Relaxed structures: Zr3O

A uniaxial stress strained Zr3O along [11-20]. Positive strain is tensile. The atoms and the rest of the lattice relaxed, so that the only stress is the imposed one.

Zr3O (R-3c), relaxed in r2SCAN (our DFT code):
{"group": "R-3c", "cell": {"a": 5.657, "c": 15.582}, "sites": [["O", "6b", 0, 0, 0], ["Zr", "18e", 0, 0.342, 0.25]]}

Zr3O (R-3c), relaxed in r2SCAN+SOC (our DFT code):
{"group": "R-3c", "cell": {"a": 5.657, "c": 15.581}, "sites": [["O", "6b", 0, 0, 0], ["Zr", "18e", 0, 0.3419, 0.75]]}

Zr3O (R-3c), relaxed in HSE06 (our DFT code):
{"group": "R-3c", "cell": {"a": 5.637, "c": 15.552}, "sites": [["O", "6b", 0, 0, 0], ["Zr", "18e", 0, 0.3431, 0.25]]}

Zr3O (R-3c), +0.75% uniaxial strain along [11-20], relaxed in r2SCAN (our DFT code):
{"group": "C2/c", "cell": {"a": 9.766, "b": 5.699, "c": 6.117, "beta": 122.04}, "sites": [["O", "4d", 0.25, 0.25, 0.5], ["Zr", "4e", 0, 0.4053, 0.25], ["Zr", "8f", 0.1711, 0.0799, 0.7518]]}

Zr3O (R-3c), +0.75% uniaxial strain along [11-20], relaxed in PBEsol (our DFT code):
{"group": "C2/c", "cell": {"a": 9.655, "b": 5.634, "c": 6.057, "beta": 121.95}, "sites": [["O", "4d", 0.25, 0.25, 0.5], ["Zr", "4e", 0, 0.4062, 0.25], ["Zr", "8f", 0.1707, 0.0802, 0.7518]]}

Zr3O (R-3c), +0.75% uniaxial strain along [11-20], relaxed in r2SCAN+SOC (our DFT code):
{"group": "C2/c", "cell": {"a": 9.767, "b": 5.699, "c": 6.117, "beta": 122.04}, "sites": [["O", "4d", 0.25, 0.25, 0.5], ["Zr", "4e", 0, 0.4053, 0.25], ["Zr", "8f", 0.1711, 0.0799, 0.7517]]}

Zr3O (R-3c), +0.75% uniaxial strain along [11-20], relaxed in HSE06 (our DFT code):
{"group": "C2/c", "cell": {"a": 9.736, "b": 5.678, "c": 6.105, "beta": 122.02}, "sites": [["O", "4d", 0.25, 0.25, 0.5], ["Zr", "4e", 0, 0.4044, 0.25], ["Zr", "8f", 0.1716, 0.0792, 0.7515]]}

Zr3O (R-3c), +0.75% uniaxial strain along [11-20], relaxed in LDA (SIESTA):
{"group": "C2/c", "cell": {"a": 9.592, "b": 5.598, "c": 6.018, "beta": 121.92}, "sites": [["O", "4d", 0.25, 0.25, 0.5], ["Zr", "4e", 0, 0.4074, 0.25], ["Zr", "8f", 0.1701, 0.0809, 0.7519]]}

Zr3O (R-3c), +1.5% uniaxial strain along [11-20], relaxed in r2SCAN (our DFT code):
{"group": "C2/c", "cell": {"a": 9.737, "b": 5.742, "c": 6.099, "beta": 121.92}, "sites": [["O", "4d", 0.25, 0.25, 0.5], ["Zr", "4e", 0, 0.4027, 0.25], ["Zr", "8f", 0.1713, 0.0806, 0.7534]]}

Zr3O (R-3c), +1.5% uniaxial strain along [11-20], relaxed in PBEsol (our DFT code):
{"group": "C2/c", "cell": {"a": 9.626, "b": 5.676, "c": 6.037, "beta": 121.82}, "sites": [["O", "4d", 0.25, 0.25, 0.5], ["Zr", "4e", 0, 0.4037, 0.25], ["Zr", "8f", 0.1709, 0.0808, 0.7534]]}

Zr3O (R-3c), +1.5% uniaxial strain along [11-20], relaxed in r2SCAN+SOC (our DFT code):
{"group": "C2/c", "cell": {"a": 9.738, "b": 5.741, "c": 6.099, "beta": 121.93}, "sites": [["O", "4d", 0.25, 0.25, 0.5], ["Zr", "4e", 0, 0.4028, 0.25], ["Zr", "8f", 0.1713, 0.0806, 0.7533]]}

Zr3O (R-3c), +1.5% uniaxial strain along [11-20], relaxed in HSE06 (our DFT code):
{"group": "C2/c", "cell": {"a": 9.71, "b": 5.721, "c": 6.09, "beta": 121.93}, "sites": [["O", "4d", 0.25, 0.25, 0.5], ["Zr", "4e", 0, 0.402, 0.25], ["Zr", "8f", 0.1718, 0.08, 0.7529]]}

Zr3O (R-3c), +1.5% uniaxial strain along [11-20], relaxed in LDA (SIESTA):
{"group": "C2/c", "cell": {"a": 9.563, "b": 5.64, "c": 5.997, "beta": 121.77}, "sites": [["O", "4d", 0.25, 0.25, 0.5], ["Zr", "4e", 0, 0.4049, 0.25], ["Zr", "8f", 0.1703, 0.0816, 0.7536]]}

Zr3O (R-3c), +2.25% uniaxial strain along [11-20], relaxed in r2SCAN (our DFT code):
{"group": "C2/c", "cell": {"a": 9.709, "b": 5.784, "c": 6.082, "beta": 121.82}, "sites": [["O", "4d", 0.25, 0.25, 0.5], ["Zr", "4e", 0, 0.4004, 0.25], ["Zr", "8f", 0.1714, 0.0813, 0.7548]]}

Zr3O (R-3c), +2.25% uniaxial strain along [11-20], relaxed in PBEsol (our DFT code):
{"group": "C2/c", "cell": {"a": 9.599, "b": 5.718, "c": 6.018, "beta": 121.71}, "sites": [["O", "4d", 0.25, 0.25, 0.5], ["Zr", "4e", 0, 0.4015, 0.25], ["Zr", "8f", 0.1711, 0.0813, 0.7548]]}

Zr3O (R-3c), +2.25% uniaxial strain along [11-20], relaxed in r2SCAN+SOC (our DFT code):
{"group": "C2/c", "cell": {"a": 9.71, "b": 5.784, "c": 6.082, "beta": 121.83}, "sites": [["O", "4d", 0.25, 0.25, 0.5], ["Zr", "4e", 0, 0.4005, 0.25], ["Zr", "8f", 0.1714, 0.0813, 0.7548]]}

Zr3O (R-3c), +2.25% uniaxial strain along [11-20], relaxed in HSE06 (our DFT code):
{"group": "C2/c", "cell": {"a": 9.685, "b": 5.763, "c": 6.075, "beta": 121.84}, "sites": [["O", "4d", 0.25, 0.25, 0.5], ["Zr", "4e", 0, 0.3998, 0.25], ["Zr", "8f", 0.1719, 0.0807, 0.7542]]}

Zr3O (R-3c), +2.25% uniaxial strain along [11-20], relaxed in LDA (SIESTA):
{"group": "C2/c", "cell": {"a": 9.535, "b": 5.682, "c": 5.977, "beta": 121.64}, "sites": [["O", "4d", 0.25, 0.25, 0.5], ["Zr", "4e", 0, 0.4026, 0.25], ["Zr", "8f", 0.1705, 0.0822, 0.7552]]}

Zr3O (R-3c), +2.25% uniaxial strain along [11-20], other dimensions held, relaxed in r2SCAN (our DFT code):
{"group": "C2/c", "cell": {"a": 9.798, "b": 5.784, "c": 6.135, "beta": 122.16}, "sites": [["O", "4d", 0.25, 0.25, 0.5], ["Zr", "4e", 0, 0.4017, 0.25], ["Zr", "8f", 0.1716, 0.0803, 0.7531]]}

Zr3O (R-3c), +2.25% uniaxial strain along [11-20], other dimensions held, relaxed in PBEsol (our DFT code):
{"group": "C2/c", "cell": {"a": 9.686, "b": 5.718, "c": 6.077, "beta": 122.09}, "sites": [["O", "4d", 0.25, 0.25, 0.5], ["Zr", "4e", 0, 0.4026, 0.25], ["Zr", "8f", 0.1713, 0.0804, 0.7531]]}

Zr3O (R-3c), +2.25% uniaxial strain along [11-20], other dimensions held, relaxed in r2SCAN+SOC (our DFT code):
{"group": "C2/c", "cell": {"a": 9.797, "b": 5.784, "c": 6.135, "beta": 122.16}, "sites": [["O", "4d", 0.25, 0.25, 0.5], ["Zr", "4e", 0, 0.4017, 0.25], ["Zr", "8f", 0.1716, 0.0803, 0.7531]]}

Zr3O (R-3c), +2.25% uniaxial strain along [11-20], other dimensions held, relaxed in HSE06 (our DFT code):
{"group": "C2/c", "cell": {"a": 9.762, "b": 5.763, "c": 6.122, "beta": 122.11}, "sites": [["O", "4d", 0.25, 0.25, 0.5], ["Zr", "4e", 0, 0.4009, 0.25], ["Zr", "8f", 0.1721, 0.0797, 0.7528]]}

Zr3O (R-3c), +2.25% uniaxial strain along [11-20], other dimensions held, relaxed in LDA (SIESTA):
{"group": "C2/c", "cell": {"a": 9.624, "b": 5.682, "c": 6.039, "beta": 122.09}, "sites": [["O", "4d", 0.25, 0.25, 0.5], ["Zr", "4e", 0, 0.4039, 0.25], ["Zr", "8f", 0.1707, 0.0811, 0.7532]]}
